Monoclinic In5Ga3S8 from first principles

In5Ga3S8 was modelled from GaS (P63/mmc) by replacing 62.5% of the Ga by In in an ordered pattern.

The geometry is from rev-vdW-DF2 (VASP, 450 eV cutoff) under symmetry constraints. Single-point runs followed with the hybrid HSE06+D3(BJ) (VASP).

Computing times, on virtual CPUs of a shared Intel Xeon server
Method | k-points | One run
rev-vdW-DF2 (VASP) | 7×7×7 | 4.1 min on 16 CPUs
r2SCAN+D3(BJ) (VASP) | 7×7×7 | 6.5 min on 12 CPUs
TM (VASP) | 7×7×7 | 43 min on 12 CPUs
SCAN+rVV10 (VASP) | 7×7×7 | 11 min on 16 CPUs
HSE06+D3(BJ) (VASP) | 4×4×4 | 86 min on 16 CPUs
One run is the wall time to compute the 16-atom cell from scratch, at fixed geometry with those k-points, plus any analysis of its bands, orbitals and charges, which differs between methods.

The formation energy's elemental references include the S8 molecule.

data_In5Ga3S8
_symmetry_space_group_name_H-M 'Cm'
_symmetry_Int_Tables_number 8
_cell_length_a 32.489
_cell_length_b 3.77
_cell_length_c 6.561
_cell_angle_alpha 90
_cell_angle_beta 101.62
_cell_angle_gamma 90
loop_
_atom_site_label
_atom_site_fract_x
_atom_site_fract_y
_atom_site_fract_z
S1 0.0456 0 0.7034
S2 0.5431 0 0.2171
S3 0.952 0 0.2766
S4 0.451 0 0.7938
S5 0.7979 0 0.1412
S6 0.2973 0 0.6222
S7 0.203 0 0.8549
S8 0.7061 0 0.3872
In1 0.0804 0 0.0799
In2 0.587 0 0.5839
In3 0.4121 0 0.4103
Ga1 0.9201 0 0.9246
Ga2 0.3291 0 0.3334
In4 0.8371 0 0.8363
In5 0.1677 0 0.1702
Ga3 0.6706 0 0.6651

At 0 K, the machine-learned potential PET-OMat-S+D3(BJ) finds no imaginary vibration in a supercell of 64 atoms. Its rev-vdW-DF2 energy of mixing from GaS and InS in the P63/mmc structure is +17 meV/atom.

Property | Method and value
Band gap (eV) | rev-vdW-DF2 gives 0.77, HSE06+D3(BJ) gives 1.72
Formation energy (eV/atom) | rev-vdW-DF2 gives −0.636
Volume per atom (Å³) | rev-vdW-DF2 gives 24.60

In rev-vdW-DF2 the gap is direct in this ordered cell; the valence edge is mainly S p.